Relaxed structures: Ga2SeS

Biaxial strain was applied to Ga2SeS in the (0001) plane. Positive strain is tensile. The atoms and the rest of the lattice relaxed, so that the only stress is the imposed one.

Ga2SeS (P63mc), relaxed in PBE+D3(BJ) (VASP):
{"group": "P6_3mc", "cell": {"a": 3.679, "c": 15.681}, "sites": [["Ga", "2b", "1/3", "2/3", 0.1694], ["Ga", "2b", "1/3", "2/3", 0.3253], ["S", "2b", "1/3", "2/3", 0.6024], ["Se", "2b", "1/3", "2/3", 0.903]]}

Ga2SeS (P63mc), relaxed in revPBE+D3 (GPAW):
{"group": "P6_3mc", "cell": {"a": 3.737, "c": 15.597}, "sites": [["Ga", "2b", "1/3", "2/3", 0.1691], ["Ga", "2b", "1/3", "2/3", 0.3257], ["S", "2b", "1/3", "2/3", 0.6028], ["Se", "2b", "1/3", "2/3", 0.9023]]}

Ga2SeS (P63mc), -0.75% biaxial strain in the (0001) plane, relaxed in PBE+D3(BJ) (VASP):
{"group": "P6_3mc", "cell": {"a": 3.652, "c": 15.744}, "sites": [["Ga", "2b", "1/3", "2/3", 0.1698], ["Ga", "2b", "1/3", "2/3", 0.3249], ["S", "2b", "1/3", "2/3", 0.6021], ["Se", "2b", "1/3", "2/3", 0.9032]]}

Ga2SeS (P63mc), -0.75% biaxial strain in the (0001) plane, relaxed in revPBE+D3 (GPAW):
{"group": "P6_3mc", "cell": {"a": 3.709, "c": 15.668}, "sites": [["Ga", "2b", "1/3", "2/3", 0.1695], ["Ga", "2b", "1/3", "2/3", 0.3254], ["S", "2b", "1/3", "2/3", 0.6026], ["Se", "2b", "1/3", "2/3", 0.9025]]}

Ga2SeS (P63mc), +0.75% biaxial strain in the (0001) plane, relaxed in PBE+D3(BJ) (VASP):
{"group": "P6_3mc", "cell": {"a": 3.707, "c": 15.622}, "sites": [["Ga", "2b", "1/3", "2/3", 0.169], ["Ga", "2b", "1/3", "2/3", 0.3256], ["S", "2b", "1/3", "2/3", 0.6026], ["Se", "2b", "1/3", "2/3", 0.9028]]}

Ga2SeS (P63mc), +0.75% biaxial strain in the (0001) plane, relaxed in revPBE+D3 (GPAW):
{"group": "P6_3mc", "cell": {"a": 3.765, "c": 15.525}, "sites": [["Ga", "2b", "1/3", "2/3", 0.1687], ["Ga", "2b", "1/3", "2/3", 0.3261], ["S", "2b", "1/3", "2/3", 0.6031], ["Se", "2b", "1/3", "2/3", 0.9021]]}

Ga2SeS (P63mc), +1.5% biaxial strain in the (0001) plane, relaxed in PBE+D3(BJ) (VASP):
{"group": "P6_3mc", "cell": {"a": 3.734, "c": 15.556}, "sites": [["Ga", "2b", "1/3", "2/3", 0.1686], ["Ga", "2b", "1/3", "2/3", 0.326], ["S", "2b", "1/3", "2/3", 0.6028], ["Se", "2b", "1/3", "2/3", 0.9026]]}

Ga2SeS (P63mc), +1.5% biaxial strain in the (0001) plane, relaxed in revPBE+D3 (GPAW):
{"group": "P6_3mc", "cell": {"a": 3.793, "c": 15.452}, "sites": [["Ga", "2b", "1/3", "2/3", 0.1683], ["Ga", "2b", "1/3", "2/3", 0.3264], ["S", "2b", "1/3", "2/3", 0.6033], ["Se", "2b", "1/3", "2/3", 0.9019]]}

Ga2SeS (P63mc), +1.5% biaxial strain in the (0001) plane, other dimensions held, relaxed in PBE+D3(BJ) (VASP):
{"group": "P6_3mc", "cell": {"a": 3.734, "c": 15.678}, "sites": [["Ga", "2b", "1/3", "2/3", 0.1692], ["Ga", "2b", "1/3", "2/3", 0.3255], ["S", "2b", "1/3", "2/3", 0.6037], ["Se", "2b", "1/3", "2/3", 0.9016]]}

Ga2SeS (P63mc), +1.5% biaxial strain in the (0001) plane, other dimensions held, relaxed in revPBE+D3 (GPAW):
{"group": "P6_3mc", "cell": {"a": 3.793, "c": 15.598}, "sites": [["Ga", "2b", "1/3", "2/3", 0.1689], ["Ga", "2b", "1/3", "2/3", 0.3259], ["S", "2b", "1/3", "2/3", 0.6042], ["Se", "2b", "1/3", "2/3", 0.901]]}
